Computed properties of CaPb3Cu4As4F4 (I4mm)

This crystal was derived from SrCuAsF (P4/nmm) by replacing Sr by Ca, then replacing 75% of the Ca by Pb in an ordered pattern.

The geometry is from r2SCAN (our DFT code, 500 eV cutoff) under symmetry constraints. Values from the hybrid HSE06 (our DFT code) and PBEsol (our DFT code) follow a separate relaxation.

Computing times, on virtual CPUs of a shared AMD EPYC server
Method | k-points | One run
r2SCAN (our DFT code) | 6×6×6 | 3.6 min on 1 CPU
r2SCAN (GPAW) | 6×6×6 | not given
PBEsol (our DFT code) | 6×6×6 | 1.8 min on 1 CPU
MS-PBEl (VASP) | 6×6×6 | not given
r2SCAN+SOC (our DFT code) | 6×6×6 | 2.2 min on 6 CPUs
HSE06 (our DFT code) | 6×6×6 | 1.7 min on 16 CPUs
One run is the wall time to compute the 16-atom cell from scratch, at fixed geometry with those k-points, plus any analysis of its bands, orbitals and charges, which differs between methods.

HSE06 tends to make a metal's bands too wide and its moments too large, so a GGA is often nearer to measurement. The density of states is a broadened average over interpolated bands, and can be 20% or more from the value at the Fermi level itself.

The crystal is tetragonal (I4mm). Its primitive cell in extended XYZ format, in Å:
16
Lattice="-3.9233 3.9233 0 -3.9233 -3.9233 0 3.9233 0 9.2403" pbc="T T T"
F 0 -0.037 4.702
F -3.923 0.037 4.702
F -1.925 -1.962 4.702
F -1.998 1.962 4.702
Cu 0 -3.889 9.224
Cu 0 -0.034 9.224
Cu 1.927 -1.962 9.224
Cu -1.927 -1.962 9.224
As 1.962 0 7.777
As -1.962 0 7.777
As -3.923 -1.962 1.501
As -3.923 1.962 1.431
Pb -5.885 0 3.04
Pb -1.962 0 3.04
Pb 0 1.962 6.25
Ca 0 -1.962 5.882

At 0 K, PBEsol finds no imaginary vibration at the zone centre.

Property | Method and value
Formation energy (eV/atom) | r2SCAN gives −1.180, HSE06 gives −1.081, PBEsol gives −1.054
Volume per atom (Å³) | r2SCAN gives 17.78, HSE06 gives 17.97, PBEsol gives 17.33
Density of states within 0.4 eV of E_F (states/eV per atom) | r2SCAN gives 0.35, HSE06 gives 0.28, PBEsol gives 0.35

It has no band gap in r2SCAN, and the states at the Fermi level are mainly As p and Cu d. It has none in HSE06 either.